Relaxed structures: RhSi

Biaxial strain was applied to RhSi in the (001) plane. Positive strain is tensile. The atoms and the rest of the lattice relaxed, so that the only stress is the imposed one.

RhSi (P21/c), -0.75% biaxial strain in the (001) plane, relaxed in PBE (VASP):
{"group": "P2_1/c", "cell": {"a": 4.573, "b": 4.562, "c": 5.642, "beta": 114.64}, "sites": [["Rh", "4e", 0.3008, 0.6433, 0.6195], ["Si", "4e", 0.2133, 0.1469, 0.4422]]}

RhSi (P21/c), -1.5% biaxial strain in the (001) plane, relaxed in PBE (VASP):
{"group": "P2_1/c", "cell": {"a": 4.538, "b": 4.527, "c": 5.674, "beta": 114.07}, "sites": [["Rh", "4e", 0.3015, 0.6428, 0.6205], ["Si", "4e", 0.214, 0.1466, 0.4428]]}

RhSi (P21/c), -2.25% biaxial strain in the (001) plane, relaxed in PBE (VASP):
{"group": "P2_1/c", "cell": {"a": 4.504, "b": 4.493, "c": 5.708, "beta": 113.49}, "sites": [["Rh", "4e", 0.3022, 0.6423, 0.6215], ["Si", "4e", 0.2147, 0.1462, 0.4433]]}

RhSi (P21/c), -2.25% biaxial strain in the (001) plane, other dimensions held, relaxed in PBE (VASP):
{"group": "P2_1/c", "cell": {"a": 4.504, "b": 4.493, "c": 5.59, "beta": 114.74}, "sites": [["Rh", "4e", 0.3022, 0.6448, 0.6162], ["Si", "4e", 0.2093, 0.1469, 0.4363]]}
